Relaxed structures: AlBNAs

The amount of Sn in strained AlBNAs was varied, by putting it in place of one As atom in cells of 36 and 16 atoms. In each cell the atoms and the lattice normal to the strained plane relaxed.

Sn substituting for As in AlBNAs (Cm), under -1.5% of biaxial strain in the (10-10) plane (on the ordered crystal's own axes), 11.1% Sn, relaxed in PBEsol (VASP):
36
Lattice="5.3326 -4.8001 0.9216 -5.3326 -4.8001 -0.9216 5.3791 0 -7.6356" pbc="T T T"
As 3.248 -6.415 -7.623
As 3.248 -3.185 -7.623
Sn 8.667 -4.8 -6.713
N 0.904 -4.8 -6.634
B 2.449 -4.8 -6.638
B 7.657 -6.472 -5.683
Al 0.297 -6.383 -5.701
N 6.109 -6.422 -5.735
Al 0.297 -3.217 -5.701
N 6.109 -3.179 -5.735
B 7.657 -3.128 -5.683
As 3.193 -7.998 -4.77
As 3.232 -4.8 -4.755
Al 5.649 -4.8 -4.777
As 3.193 -1.602 -4.77
N 0.823 -6.402 -3.819
B 2.388 -6.403 -3.809
N 0.823 -3.198 -3.819
B 2.388 -3.197 -3.809
As -2.112 -4.8 -2.858
Al 0.298 -4.8 -2.868
N 6.156 -4.8 -2.891
B 7.713 -4.8 -2.887
Al 0.31 -8.006 -2.845
Al 0.31 -1.594 -2.845
As 3.208 -6.382 -1.936
As 3.208 -3.218 -1.936
N 0.876 -7.979 -0.978
B 2.429 -7.985 -0.97
N 0.741 -4.8 -0.993
B 2.305 -4.8 -1.041
N 0.876 -1.622 -0.978
B 2.429 -1.615 -0.97
Al -4.892 -4.8 -0.918
Al 0.302 -6.407 -0.002
Al 0.302 -3.193 -0.002

Sn substituting for As in AlBNAs (Cm), under -1.5% of biaxial strain in the (10-10) plane (on the ordered crystal's own axes), 25% Sn, relaxed in PBEsol (VASP):
16
Lattice="0 6.4001 0 -0.0459 3.2001 5.7591 5.3532 -3.2001 -1.9628" pbc="T T T"
Al 0.435 0 0.009
Al 0.285 3.2 -0.004
As 3.169 1.59 0.931
As 3.169 4.81 0.931
N 0.783 3.2 1.899
B 2.345 3.2 1.902
N 0.781 6.4 1.919
B 2.318 6.4 1.873
Al 0.263 1.596 2.876
Al 0.263 4.804 2.876
As 3.153 3.2 3.807
Sn 3.309 6.4 3.805
N 0.758 4.813 4.769
B 2.282 4.763 4.828
N 0.758 7.987 4.769
B 2.282 8.038 4.828
